Relaxed structures: TaC

Films of TaC with (110) faces were cut to different thicknesses. Each has the bulk's composition, and bare surfaces. The in-plane lattice was held at the bulk's, and all atoms relaxed.

The (110) surface of TaC (Fm-3m), 4.8 Å film, relaxed in PBE (VASP):
6
Lattice="3.1668 0 0 0 4.4785 0 0 0 16.1671" pbc="T T F"
C 1.583 0 6.491
Ta 1.583 2.239 6.66
Ta 0 0 8.084
C 0 2.239 8.084
Ta 1.583 2.239 9.507
C 1.583 0 9.676

The (110) surface of TaC (Fm-3m), 7.9 Å film, relaxed in PBE (VASP):
10
Lattice="3.1668 0 0 0 4.4785 0 0 0 19.3342" pbc="T T F"
C 1.583 0 6.494
Ta 1.583 2.239 6.698
Ta 0 0 7.979
C 0 2.239 8.07
C 1.583 0 9.667
Ta 1.583 2.239 9.667
C 0 2.239 11.265
Ta 0 0 11.355
Ta 1.583 2.239 12.637
C 1.583 0 12.84

The (110) surface of TaC (Fm-3m), 11.1 Å film, relaxed in PBE (VASP):
14
Lattice="3.1668 0 0 0 4.4785 0 0 0 22.5013" pbc="T T F"
C 1.583 0 6.483
Ta 1.583 2.239 6.681
Ta 0 0 8.016
C 0 2.239 8.065
Ta 1.583 2.239 9.643
C 1.583 0 9.673
Ta 0 0 11.251
C 0 2.239 11.251
C 1.583 0 12.828
Ta 1.583 2.239 12.858
C 0 2.239 14.436
Ta 0 0 14.485
Ta 1.583 2.239 15.82
C 1.583 0 16.018

The (110) surface of TaC (Fm-3m), 14.3 Å film, relaxed in PBE (VASP):
18
Lattice="3.1668 0 0 0 4.4785 0 0 0 25.6684" pbc="T T F"
C 1.583 0 6.488
Ta 1.583 2.239 6.691
Ta 0 0 7.98
C 0 2.239 8.071
C 1.583 0 9.673
Ta 1.583 2.239 9.669
C 0 2.239 11.242
Ta 0 0 11.286
C 1.583 0 12.834
Ta 1.583 2.239 12.834
Ta 0 0 14.382
C 0 2.239 14.426
C 1.583 0 15.996
Ta 1.583 2.239 16
C 0 2.239 17.597
Ta 0 0 17.688
Ta 1.583 2.239 18.978
C 1.583 0 19.18
